Relaxed structures: Ta4W2CN5

In Ta4W2CN5, one N atom in 10 (site 5 of 5) was replaced by O or S. All runs used one cell of 24 atoms, in which the atoms and the lattice relaxed.

Ta4W2CN5 (Pm), relaxed in r2SCAN (VASP):
{"group": "Pm", "cell": {"a": 5.237, "b": 2.901, "c": 8.952, "beta": 90.67}, "sites": [["C", "1a", 0.7998, 0, 0.801], ["N", "1a", 0.3027, 0, 0.6947], ["N", "1a", 0.3075, 0, 0.3058], ["N", "1a", 0.3895, 0, 0.0073], ["N", "1a", 0.8041, 0, 0.1955], ["N", "1a", 0.893, 0, 0.4914], ["Ta", "1a", 0.5036, 0, 0.5021], ["Ta", "1a", 0.9997, 0, 0.0015], ["Ta", "1b", 0.5009, 0.5, 0.8346], ["Ta", "1b", 0.9976, 0.5, 0.6667], ["W", "1b", 0.0018, 0.5, 0.3313], ["W", "1b", 0.4995, 0.5, 0.1681]]}

Ta4W2CN5 (Pm), relaxed in PBEsol (VASP):
{"group": "Pm", "cell": {"a": 5.21, "b": 2.887, "c": 8.899, "beta": 90.73}, "sites": [["C", "1b", 0.7991, 0.5, 0.8], ["N", "1b", 0.3022, 0.5, 0.6956], ["N", "1b", 0.3064, 0.5, 0.3051], ["N", "1b", 0.3907, 0.5, 0.0074], ["N", "1b", 0.8029, 0.5, 0.1963], ["N", "1b", 0.8947, 0.5, 0.4912], ["Ta", "1a", 0.5003, 0, 0.835], ["Ta", "1a", 0.9982, 0, 0.6659], ["Ta", "1b", 0.5039, 0.5, 0.5025], ["Ta", "1b", 0.9993, 0.5, 0.0014], ["W", "1a", 0.0026, 0, 0.331], ["W", "1a", 0.4997, 0, 0.1686]]}

O substituting for N (site 5 of 5) in Ta4W2CN5 (Pm), 1 in 10, relaxed in r2SCAN (VASP):
24
Lattice="0 -5.8316 0 5.2672 -2.9158 0.0588 0.1025 2.9158 8.8907" pbc="T T T"
Ta 0.01 -5.832 0.011
Ta 0.008 -2.916 0.017
N 3.214 -5.832 0.123
N 3.234 -2.916 0.101
W 2.636 -4.361 1.554
W 2.636 -1.471 1.554
N 1.092 -2.916 1.72
N 0.998 0 1.782
N 3.598 -5.832 2.759
N 3.683 -2.916 2.779
W 5.178 -7.237 2.903
W 5.178 -4.426 2.903
N 0.595 -2.916 4.337
O 0.661 0 4.409
Ta 2.661 -2.916 4.52
Ta 2.702 0 4.549
Ta 0.111 -1.478 5.933
Ta 0.111 1.478 5.933
N 3.79 -5.832 6.242
N 3.786 -2.916 6.217
C 1.169 -2.916 7.116
C 1.17 0 7.108
Ta 2.737 -4.373 7.463
Ta 2.737 -1.459 7.463

O substituting for N (site 5 of 5) in Ta4W2CN5 (Pm), 1 in 10, relaxed in PBEsol (VASP):
24
Lattice="0 -5.8005 0 5.2414 -2.9002 0.0701 0.1216 2.9002 8.8383" pbc="T T T"
Ta 0.01 -5.8 0.009
Ta 0.007 -2.9 0.014
N 3.19 -5.8 0.132
N 3.21 -2.9 0.112
W 2.622 -4.338 1.556
W 2.622 -1.463 1.556
N 1.085 -2.9 1.72
N 1.001 0 1.778
N 3.587 -5.8 2.744
N 3.667 -2.9 2.761
W 5.153 -7.202 2.893
W 5.153 -4.399 2.893
N 0.594 -2.9 4.304
O 0.67 0 4.381
Ta 2.657 -2.9 4.51
Ta 2.702 0 4.541
Ta 0.126 -1.468 5.889
Ta 0.126 1.468 5.889
N 3.795 -5.8 6.227
N 3.789 -2.9 6.2
C 1.188 -2.9 7.063
C 1.188 0 7.055
Ta 2.745 -4.349 7.429
Ta 2.745 -1.451 7.429

S substituting for N (site 5 of 5) in Ta4W2CN5 (Pm), 1 in 10, relaxed in r2SCAN (VASP):
24
Lattice="0 -5.8541 0 5.3185 -2.9271 0.0915 0.1586 2.9271 9.0826" pbc="T T T"
N 3.248 -5.854 0.128
Ta 5.315 -5.854 0.104
N 3.25 -2.927 0.142
Ta 5.308 -2.927 0.096
W 2.628 -4.398 1.552
W 2.628 -1.456 1.552
N 1.077 -2.927 1.734
N 1.015 0 1.724
N 3.594 -5.854 2.789
N 3.615 -2.927 2.821
W 5.172 -7.236 2.902
W 5.172 -4.473 2.902
S 0.759 0 4.355
N 0.66 -2.927 4.484
Ta 3.017 -5.854 4.711
Ta 2.726 -2.927 4.663
Ta 0.163 -1.492 6.166
Ta 0.163 1.492 6.166
N 3.857 -2.927 6.418
N 3.912 -5.854 6.513
C 1.256 -2.927 7.317
C 1.234 0 7.323
Ta 2.818 -4.387 7.681
Ta 2.818 -1.467 7.681

S substituting for N (site 5 of 5) in Ta4W2CN5 (Pm), 1 in 10, relaxed in PBEsol (VASP):
24
Lattice="0 -5.8228 0 5.2922 -2.9114 0.1072 0.1857 2.9114 9.017" pbc="T T T"
N 3.222 -5.823 0.144
Ta 5.287 -5.823 0.115
N 3.223 -2.911 0.157
W 2.611 -4.372 1.56
W 2.611 -1.451 1.56
N 1.067 -2.911 1.734
N 1.012 0 1.718
N 3.582 -5.823 2.773
N 3.601 -2.911 2.808
W 5.142 -7.204 2.893
W 5.142 -4.441 2.893
S 0.78 0 4.312
N 0.66 -2.911 4.436
Ta 3.023 -5.823 4.704
Ta 2.73 -2.911 4.654
Ta 0.186 -1.483 6.109
Ta 0.186 1.483 6.109
N 3.872 -2.911 6.395
N 3.928 -5.823 6.497
C 1.286 -2.911 7.247
C 1.263 0 7.256
Ta 2.835 -4.364 7.639
Ta 2.835 -1.459 7.639
Ta 5.466 0 9.122
